Relaxed structures: TiNbWO8

In TiNbWO8, one Nb atom in 4 was replaced by Zr or Ta. All runs used one cell of 44 atoms, in which the atoms and the lattice relaxed.

TiNbWO8 (Amm2), spin-polarized, relaxed in r2SCAN:
{"group": "Amm2", "cell": {"a": 3.83, "b": 6.612, "c": 10.155}, "sites": [["Nb", "2a", 0, 0, 0.3141], ["O", "2a", 0, 0, 0.5052], ["O", "2b", 0.5, 0, 0.3052], ["O", "2b", 0.5, 0, 0.6927], ["O", "2b", 0.5, 0, 0.998], ["O", "4d", 0, 0.1888, 0.14], ["O", "4d", 0, 0.1897, 0.8585], ["Ti", "2a", 0, 0, 0.6868], ["W", "2a", 0, 0, 0.001]]}

TiNbWO8 (Amm2), spin-polarized, relaxed in PBEsol:
{"group": "Amm2", "cell": {"a": 3.797, "b": 6.583, "c": 10.2}, "sites": [["Nb", "2a", 0, 0, 0.3162], ["O", "2a", 0, 0, 0.5022], ["O", "2b", 0.5, 0, 0.295], ["O", "2b", 0.5, 0, 0.6992], ["O", "2b", 0.5, 0, 0.9998], ["O", "4d", 0, 0.1919, 0.8609], ["O", "4d", 0, 0.1924, 0.139], ["Ti", "2a", 0, 0, 0.6863], ["W", "2a", 0, 0, 0.0015]]}

Zr substituting for Nb in TiNbWO8 (Amm2), 1 in 4, spin-polarized, relaxed in r2SCAN:
44
Lattice="-7.647 0 0 3.8235 -6.6158 0 0 0 10.2969" pbc="T T T"
O -5.733 0 0.04
O -1.914 0 0.04
O -3.824 -5.378 1.495
O 0 -5.396 1.484
O -3.824 -1.219 1.484
O 0 -1.238 1.495
Nb 0 -3.353 1.797
Nb -3.824 -3.263 1.797
O -1.912 -3.308 2.076
O 1.912 -3.308 2.076
O -5.728 0 3.108
Ti -3.824 0 3.142
O -1.919 0 3.108
Ti 0 0 3.079
O 0 -4.558 3.73
O -3.824 -2.058 3.73
O -3.824 -4.653 3.805
O 0 -1.963 3.805
O -3.824 0 5.034
O 0 0 4.99
W -3.824 -3.315 5.081
W 0 -3.301 5.081
O -1.912 -3.308 5.16
O 1.912 -3.308 5.16
O -3.824 -4.523 6.634
O 0 -4.531 6.61
O -3.824 -2.085 6.61
O 0 -2.093 6.634
Nb -3.824 0 6.901
Zr 0 0 7.144
O -5.65 0 7.293
O -1.997 0 7.293
Ti -3.824 -3.296 8.314
O -1.912 -3.308 8.294
Ti 0 -3.32 8.314
O 1.912 -3.308 8.294
O 0 -5.319 8.904
O -3.824 -1.297 8.904
O -3.824 -5.321 8.954
O 0 -1.295 8.954
W -3.824 0 10.184
O -3.824 -3.294 10.265
O 0 -3.321 10.265
W 0 0 10.266

Zr substituting for Nb in TiNbWO8 (Amm2), 1 in 4, spin-polarized, relaxed in PBEsol:
44
Lattice="-7.609 0 0 3.8045 -6.5869 0 0 0 10.2759" pbc="T T T"
O -5.703 0 0.015
O -1.906 0 0.015
O -3.804 -5.322 1.44
O 0 -5.341 1.442
O 0 -1.265 1.44
O -3.804 -1.246 1.442
Nb -3.804 -3.27 1.886
Nb 0 -3.317 1.886
O -1.902 -3.293 2.107
O 1.902 -3.293 2.107
O -5.706 0 3.064
O -1.903 0 3.064
Ti -3.804 0 3.172
Ti 0 0 3.164
O -3.804 -4.555 3.706
O 0 -4.566 3.71
O -3.804 -2.021 3.71
O 0 -2.032 3.706
O 0 0 5.008
W -3.804 -3.297 5.108
O -1.902 -3.293 5.124
W 0 -3.29 5.108
O 1.902 -3.293 5.124
O -3.804 0 5.053
O 0 -4.554 6.557
O -3.804 -4.512 6.571
O 0 -2.074 6.571
O -3.804 -2.033 6.557
Nb -3.804 0 6.927
Zr 0 0 7.079
O -5.628 0 7.339
O -1.981 0 7.339
O -1.902 -3.293 8.234
O 1.902 -3.293 8.234
Ti -3.804 -3.289 8.346
Ti 0 -3.297 8.346
O -3.804 -5.281 8.923
O 0 -5.278 8.893
O -3.804 -1.309 8.893
O 0 -1.306 8.923
W -3.804 0 10.209
O -3.804 -3.284 10.267
O 0 -3.303 10.267
W 0 0 10.266

Ta substituting for Nb in TiNbWO8 (Amm2), 1 in 4, spin-polarized, relaxed in r2SCAN:
44
Lattice="-7.663 0 0 3.8315 -6.6165 0 0 0 10.1616" pbc="T T T"
O -5.747 0 0.024
O -1.916 0 0.024
W 0 0 0.061
O 0 -5.369 1.441
O -3.831 -5.335 1.415
O 0 -1.282 1.415
O -3.831 -1.248 1.441
Nb -3.831 -3.279 1.916
O -1.916 -3.308 1.937
Nb 0 -3.338 1.916
O 1.916 -3.308 1.937
O -5.749 0 3.128
O -1.914 0 3.128
Ti -3.831 0 3.167
Ti 0 0 3.248
O -3.831 -4.541 3.643
O 0 -2.075 3.643
O 0 -4.551 3.656
O -3.831 -2.066 3.656
O -3.831 0 5.015
O 0 0 5.036
W -3.831 -3.311 5.095
O -1.916 -3.308 5.103
W 0 -3.306 5.095
O 1.916 -3.308 5.103
O -3.831 -4.588 6.505
O 0 -4.561 6.511
O -3.831 -2.056 6.511
O 0 -2.029 6.505
O -5.737 0 7.021
Nb -3.831 0 6.956
O -1.926 0 7.021
Ta 0 0 7.032
O -1.916 -3.308 8.21
O 1.916 -3.308 8.21
Ti -3.831 -3.34 8.287
Ti 0 -3.276 8.287
O -3.831 -5.392 8.721
O 0 -5.367 8.734
O -3.831 -1.249 8.734
O 0 -1.225 8.721
O -3.831 -3.303 10.107
O 0 -3.314 10.107
W -3.831 0 10.128

Ta substituting for Nb in TiNbWO8 (Amm2), 1 in 4, spin-polarized, relaxed in PBEsol:
44
Lattice="-7.5973 0 0 3.7987 -6.5839 0 0 0 10.2083" pbc="T T T"
O -5.698 0 0.003
O -1.9 0 0.003
W 0 0 0.05
O -3.799 -5.286 1.391
O 0 -5.336 1.429
O 0 -1.298 1.391
O -3.799 -1.248 1.429
Nb -3.799 -3.255 1.888
Nb 0 -3.329 1.888
O -1.899 -3.292 2.086
O 1.899 -3.292 2.086
O -5.705 0 3.07
O -1.892 0 3.07
Ti -3.799 0 3.176
Ti 0 0 3.272
O 0 -4.56 3.69
O -3.799 -4.543 3.669
O -3.799 -2.024 3.69
O 0 -2.041 3.669
W -3.799 -3.294 5.097
O -1.899 -3.292 5.106
W 0 -3.289 5.097
O 1.899 -3.292 5.106
O -3.799 0 5.068
O 0 0 5.092
O -3.799 -4.576 6.514
O 0 -4.546 6.525
O -3.799 -2.038 6.525
O 0 -2.008 6.514
Nb -3.799 0 6.938
Ta 0 0 7.044
O -5.685 0 7.185
O -1.913 0 7.185
O -1.899 -3.292 8.177
O 1.899 -3.292 8.177
Ti -3.799 -3.318 8.314
Ti 0 -3.266 8.314
O -3.799 -5.342 8.773
O 0 -5.305 8.794
O -3.799 -1.279 8.794
O 0 -1.241 8.773
O -3.799 -3.284 10.186
O 0 -3.3 10.186
W -3.799 0 10.152

Ta substituting for Nb in TiNbWO8 (Amm2), 1 in 4, spin-polarized, relaxed in HSE06:
44
Lattice="-7.6528 0 0 3.8264 -6.6079 0 0 0 10.1393" pbc="T T T"
O -5.743 0 0.029
W -3.826 0 0.029
O -1.91 0 0.029
W 0 0 0.073
O -3.826 -5.328 1.404
O 0 -5.343 1.416
O -3.826 -1.265 1.416
O 0 -1.28 1.404
O -1.913 -3.304 1.857
O 1.913 -3.304 1.857
Nb -3.826 -3.291 1.954
Nb 0 -3.317 1.954
O -5.737 0 3.152
Ti -3.826 0 3.227
O -1.916 0 3.152
Ti 0 0 3.266
O -3.826 -4.519 3.62
O 0 -4.521 3.627
O -3.826 -2.087 3.627
O 0 -2.089 3.62
O -3.826 0 4.982
O 0 0 4.993
W -3.826 -3.301 5.119
O -1.913 -3.304 5.096
W 0 -3.307 5.119
O 1.913 -3.304 5.096
O -3.826 -4.587 6.474
O 0 -4.568 6.481
O -3.826 -2.04 6.481
O 0 -2.021 6.474
O -5.726 0 6.93
O -1.927 0 6.93
Nb -3.826 0 7.011
Ta 0 0 7.024
O -1.913 -3.304 8.228
O 1.913 -3.304 8.228
Ti -3.826 -3.332 8.323
Ti 0 -3.276 8.323
O -3.826 -5.394 8.688
O 0 -5.387 8.7
O -3.826 -1.221 8.7
O 0 -1.214 8.688
O -3.826 -3.304 10.062
O 0 -3.304 10.062
